Computed properties of CoCu2Sb8 (P-1)

This crystal was modelled from CoNi2Sn8 (P-1) by replacing Sn by Sb, then replacing Ni by Cu.

The geometry is from PBEsol (420 eV cutoff) under symmetry constraints. Single-point runs followed with the hybrid HSE06. Values from r2SCAN follow a separate relaxation.

Computing times, on virtual CPUs of a shared Intel Xeon server
Method | k-points | One run
PBEsol | 6×5×4 | 3.9 min on 1 CPU
r2SCAN | 6×5×4 | 2.2 min on 2 CPUs
HSE06 | 6×5×4 | 3.2 min on 8 CPUs
One run is the wall time to compute the 11-atom cell from scratch, at fixed geometry with those k-points, plus any analysis of its bands, orbitals and charges, which differs between methods.

The properties listed below are for a state with no moment on Co. HSE06 tends to make a metal's bands too wide and its moments too large, so a GGA is often nearer to measurement. The density of states is a broadened average over interpolated bands, and can be 20% or more from the value at the Fermi level itself.

The crystal is triclinic (P-1). Its primitive cell in fractional coordinates:
a, b, c = 5.356, 6.78, 7.369 Å; α, β, γ = 82.35°, 81.48°, 78.64°
Co 0 0 0
Cu 0.3078 0.2717 0.4133
Cu 0.6922 0.7283 0.5867
Sb 0.1576 0.3031 0.0832
Sb 0.8424 0.6969 0.9168
Sb 0.2076 0.6225 0.5511
Sb 0.7924 0.3775 0.4489
Sb 0.3225 0.0112 0.7131
Sb 0.6775 0.9888 0.2869
Sb 0.3286 0.7646 0.1627
Sb 0.6714 0.2354 0.8373

In PBEsol it is unstable against its elements.

Method | Formation energy (eV/atom) | Volume per atom (Å³) | Density of states within 0.4 eV of E_F (states/eV per atom)
PBEsol | 0.055 | 23.45 | 0.44
HSE06 | n/a | n/a | 0.32
r2SCAN | 0.109 | 24.55 | 0.38

It has no band gap in PBEsol. It has none in HSE06 either. The machine-learned potential SevenNet-0 has no result, as it relaxes the crystal to another structure.